Relaxed structures: TiW

Biaxial strain was applied to TiW in the (001) plane. Positive strain is tensile. Indices refer to the conventional cell of the ordered crystal (P21/m). On the cubic axes of the simpler crystal in which Ti and W aren't told apart, (001) is of the type {211}. The atoms and the rest of the lattice relaxed, so that the only stress is the imposed one.

TiW (P21/m), relaxed in LDA (VASP):
{"group": "P2_1/m", "cell": {"a": 2.729, "b": 4.436, "c": 5.171, "beta": 100.84}, "sites": [["Ti", "2e", 0.1431, 0.75, 0.3762], ["W", "2e", 0.3896, 0.25, 0.1203]]}

TiW (P21/m), relaxed in rev-vdW-DF2 (CP2K):
{"group": "P2_1/m", "cell": {"a": 2.761, "b": 4.487, "c": 5.268, "beta": 100.69}, "sites": [["Ti", "2e", 0.1441, 0.75, 0.376], ["W", "2e", 0.3908, 0.25, 0.1193]]}

TiW (P21/m), +0.5% biaxial strain in the (001) plane, relaxed in PBEsol (our DFT code):
{"group": "P2_1/m", "cell": {"a": 2.759, "b": 4.485, "c": 5.201, "beta": 100.86}, "sites": [["Ti", "2e", 0.1438, 0.75, 0.3753], ["W", "2e", 0.3909, 0.25, 0.1192]]}

TiW (P21/m), +0.5% biaxial strain in the (001) plane, relaxed in LDA (VASP):
{"group": "P2_1/m", "cell": {"a": 2.743, "b": 4.459, "c": 5.143, "beta": 101.02}, "sites": [["Ti", "2e", 0.1428, 0.75, 0.3758], ["W", "2e", 0.3899, 0.25, 0.1201]]}

TiW (P21/m), +0.5% biaxial strain in the (001) plane, relaxed in r2SCAN (our DFT code):
{"group": "P2_1/m", "cell": {"a": 2.782, "b": 4.51, "c": 5.25, "beta": 100.9}, "sites": [["Ti", "2e", 0.146, 0.75, 0.3748], ["W", "2e", 0.3938, 0.25, 0.1183]]}

TiW (P21/m), +1% biaxial strain in the (001) plane, relaxed in PBEsol (our DFT code):
{"group": "P2_1/m", "cell": {"a": 2.773, "b": 4.507, "c": 5.175, "beta": 101.07}, "sites": [["Ti", "2e", 0.1435, 0.75, 0.3749], ["W", "2e", 0.3913, 0.25, 0.119]]}

TiW (P21/m), +1% biaxial strain in the (001) plane, relaxed in LDA (VASP):
{"group": "P2_1/m", "cell": {"a": 2.757, "b": 4.481, "c": 5.116, "beta": 101.19}, "sites": [["Ti", "2e", 0.1424, 0.75, 0.3753], ["W", "2e", 0.3902, 0.25, 0.1199]]}

TiW (P21/m), +1% biaxial strain in the (001) plane, relaxed in r2SCAN (our DFT code):
{"group": "P2_1/m", "cell": {"a": 2.796, "b": 4.533, "c": 5.222, "beta": 101.08}, "sites": [["Ti", "2e", 0.1457, 0.75, 0.3744], ["W", "2e", 0.394, 0.25, 0.1181]]}

TiW (P21/m), +1.5% biaxial strain in the (001) plane, relaxed in PBEsol (our DFT code):
{"group": "P2_1/m", "cell": {"a": 2.787, "b": 4.53, "c": 5.148, "beta": 101.24}, "sites": [["Ti", "2e", 0.1433, 0.75, 0.3745], ["W", "2e", 0.3915, 0.25, 0.1187]]}

TiW (P21/m), +1.5% biaxial strain in the (001) plane, relaxed in LDA (VASP):
{"group": "P2_1/m", "cell": {"a": 2.77, "b": 4.503, "c": 5.089, "beta": 101.36}, "sites": [["Ti", "2e", 0.1421, 0.75, 0.3749], ["W", "2e", 0.3904, 0.25, 0.1197]]}

TiW (P21/m), +1.5% biaxial strain in the (001) plane, relaxed in r2SCAN (our DFT code):
{"group": "P2_1/m", "cell": {"a": 2.81, "b": 4.555, "c": 5.195, "beta": 101.28}, "sites": [["Ti", "2e", 0.1454, 0.75, 0.374], ["W", "2e", 0.3942, 0.25, 0.1178]]}

TiW (P21/m), +1.5% biaxial strain in the (001) plane, relaxed in rev-vdW-DF2 (CP2K):
{"group": "P2_1/m", "cell": {"a": 2.802, "b": 4.554, "c": 5.187, "beta": 101.23}, "sites": [["Ti", "2e", 0.1436, 0.75, 0.3747], ["W", "2e", 0.3918, 0.25, 0.1186]]}

TiW (P21/m), +1.5% biaxial strain in the (001) plane, other dimensions held, relaxed in PBEsol (our DFT code):
{"group": "P2_1/m", "cell": {"a": 2.787, "b": 4.53, "c": 5.231, "beta": 100.86}, "sites": [["Ti", "2e", 0.145, 0.75, 0.3746], ["W", "2e", 0.3921, 0.25, 0.1183]]}

TiW (P21/m), +1.5% biaxial strain in the (001) plane, other dimensions held, relaxed in LDA (VASP):
{"group": "P2_1/m", "cell": {"a": 2.77, "b": 4.503, "c": 5.173, "beta": 101.0}, "sites": [["Ti", "2e", 0.1441, 0.75, 0.3751], ["W", "2e", 0.391, 0.25, 0.1191]]}

TiW (P21/m), +1.5% biaxial strain in the (001) plane, other dimensions held, relaxed in r2SCAN (our DFT code):
{"group": "P2_1/m", "cell": {"a": 2.81, "b": 4.555, "c": 5.279, "beta": 100.86}, "sites": [["Ti", "2e", 0.1472, 0.75, 0.3741], ["W", "2e", 0.3948, 0.25, 0.1175]]}
